Relaxed structures: NaBaHgSb

One point defect at a time was put into NaBaHgSb: Ba vacancy; Na-on-Ba antisite; Hg vacancy. The perfect cell has 32 atoms. Its lattice was held, and the atoms relaxed.

NaBaHgSb (F-43m), relaxed in PBEsol (GPAW):
{"group": "F-43m", "cell": {"a": 7.933}, "sites": [["Ba", "4b", 0, 0, 0.5], ["Hg", "4d", 0.25, 0.25, 0.75], ["Na", "4a", 0, 0, 0], ["Sb", "4c", 0.25, 0.25, 0.25]]}

NaBaHgSb (F-43m), relaxed in BLYP (SIESTA):
{"group": "F-43m", "cell": {"a": 8.183}, "sites": [["Ba", "4b", 0, 0, 0.5], ["Hg", "4d", 0.25, 0.25, 0.75], ["Na", "4a", 0, 0, 0], ["Sb", "4c", 0.25, 0.25, 0.25]]}

A neutral Ba vacancy in NaBaHgSb (F-43m), 32-atom cell, relaxed in r2SCAN (VASP):
{"group": "F-43m", "cell": {"a": 16.103}, "sites": [["Ba", "4c", 0.25, 0.25, 0.25], ["Ba", "24f", 0, 0, 0.256], ["Hg", "16e", 0.1217, 0.1217, 0.1217], ["Hg", "16e", 0.1627, 0.1627, 0.6627], ["Na", "4a", 0, 0, 0], ["Na", "4b", 0, 0, 0.5], ["Na", "24g", 0.0017, 0.25, 0.75], ["Sb", "16e", 0.1258, 0.1258, 0.3742], ["Sb", "16e", 0.1275, 0.1275, 0.8725]]}

A neutral Ba vacancy in NaBaHgSb (F-43m), 32-atom cell, relaxed in PBEsol (GPAW):
{"group": "F-43m", "cell": {"a": 15.866}, "sites": [["Ba", "4c", 0.25, 0.25, 0.25], ["Ba", "24f", 0, 0, 0.2555], ["Hg", "16e", 0.1224, 0.1224, 0.1224], ["Hg", "16e", 0.1646, 0.1646, 0.6646], ["Na", "4a", 0, 0, 0], ["Na", "4b", 0, 0, 0.5], ["Na", "24g", 0.0013, 0.25, 0.25], ["Sb", "16e", 0.1263, 0.1263, 0.3737], ["Sb", "16e", 0.1298, 0.1298, 0.8702]]}

A neutral Ba vacancy in NaBaHgSb (F-43m), 32-atom cell, relaxed in BLYP (SIESTA):
{"group": "F-43m", "cell": {"a": 16.366}, "sites": [["Ba", "4c", 0.25, 0.25, 0.25], ["Ba", "24f", 0, 0, 0.2569], ["Hg", "16e", 0.1218, 0.1218, 0.1218], ["Hg", "16e", 0.1502, 0.1502, 0.6502], ["Na", "4a", 0, 0, 0], ["Na", "4b", 0, 0, 0.5], ["Na", "24g", 0.0068, 0.25, 0.75], ["Sb", "16e", 0.1243, 0.1243, 0.8757], ["Sb", "16e", 0.1256, 0.1256, 0.3744]]}

A neutral Na-on-Ba antisite in NaBaHgSb (F-43m), 32-atom cell, relaxed in r2SCAN (VASP):
{"group": "F-43m", "cell": {"a": 16.103}, "sites": [["Ba", "4c", 0.25, 0.25, 0.25], ["Ba", "24f", 0, 0, 0.2533], ["Hg", "16e", 0.1241, 0.1241, 0.1241], ["Hg", "16e", 0.1378, 0.1378, 0.6378], ["Na", "4a", 0, 0, 0], ["Na", "4b", 0, 0, 0.5], ["Na", "4d", 0.25, 0.25, 0.75], ["Na", "24g", 0.0037, 0.25, 0.75], ["Sb", "16e", 0.1263, 0.1263, 0.3737], ["Sb", "16e", 0.1285, 0.1285, 0.8715]]}

A neutral Na-on-Ba antisite in NaBaHgSb (F-43m), 32-atom cell, relaxed in PBEsol (GPAW):
{"group": "F-43m", "cell": {"a": 15.866}, "sites": [["Ba", "4c", 0.25, 0.25, 0.25], ["Ba", "24f", 0, 0, 0.253], ["Hg", "16e", 0.1246, 0.1246, 0.1246], ["Hg", "16e", 0.1374, 0.1374, 0.6374], ["Na", "4a", 0, 0, 0], ["Na", "4b", 0, 0, 0.5], ["Na", "4d", 0.25, 0.25, 0.75], ["Na", "24g", 0.0024, 0.25, 0.75], ["Sb", "16e", 0.1265, 0.1265, 0.3735], ["Sb", "16e", 0.129, 0.129, 0.871]]}

A neutral Na-on-Ba antisite in NaBaHgSb (F-43m), 32-atom cell, relaxed in BLYP (SIESTA):
{"group": "F-43m", "cell": {"a": 16.366}, "sites": [["Ba", "4c", 0.25, 0.25, 0.25], ["Ba", "24f", 0, 0, 0.2548], ["Hg", "16e", 0.123, 0.123, 0.123], ["Hg", "16e", 0.1387, 0.1387, 0.6387], ["Na", "4a", 0, 0, 0], ["Na", "4b", 0, 0, 0.5], ["Na", "4d", 0.25, 0.25, 0.75], ["Na", "24g", 0.0047, 0.25, 0.75], ["Sb", "16e", 0.126, 0.126, 0.374], ["Sb", "16e", 0.1264, 0.1264, 0.8736]]}

A neutral Hg vacancy in NaBaHgSb (F-43m), 32-atom cell, relaxed in r2SCAN (VASP):
{"group": "F-43m", "cell": {"a": 16.103}, "sites": [["Ba", "16e", 0.1251, 0.1251, 0.3749], ["Ba", "16e", 0.1259, 0.1259, 0.8741], ["Hg", "4c", 0.25, 0.25, 0.25], ["Hg", "24f", 0, 0, 0.2492], ["Na", "16e", 0.1239, 0.1239, 0.6239], ["Na", "16e", 0.1244, 0.1244, 0.1244], ["Sb", "4a", 0, 0, 0], ["Sb", "4b", 0, 0, 0.5], ["Sb", "24g", 0.0008, 0.25, 0.75]]}

A neutral Hg vacancy in NaBaHgSb (F-43m), 32-atom cell, relaxed in PBEsol (GPAW):
{"group": "F-43m", "cell": {"a": 15.866}, "sites": [["Ba", "16e", 0.125, 0.125, 0.375], ["Ba", "16e", 0.1259, 0.1259, 0.8741], ["Hg", "4c", 0.25, 0.25, 0.25], ["Hg", "24f", 0, 0, 0.249], ["Na", "16e", 0.1238, 0.1238, 0.6238], ["Na", "16e", 0.1248, 0.1248, 0.1248], ["Sb", "4a", 0, 0, 0], ["Sb", "4b", 0, 0, 0.5], ["Sb", "24g", 0.0002, 0.25, 0.75]]}

A neutral Hg vacancy in NaBaHgSb (F-43m), 32-atom cell, relaxed in BLYP (SIESTA):
{"group": "F-43m", "cell": {"a": 16.366}, "sites": [["Ba", "16e", 0.1249, 0.1249, 0.3751], ["Ba", "16e", 0.1268, 0.1268, 0.8732], ["Hg", "4c", 0.25, 0.25, 0.25], ["Hg", "24f", 0, 0, 0.2482], ["Na", "16e", 0.1231, 0.1231, 0.6231], ["Na", "16e", 0.124, 0.124, 0.124], ["Sb", "4a", 0, 0, 0], ["Sb", "4b", 0, 0, 0.5], ["Sb", "24g", 0.0007, 0.25, 0.75]]}
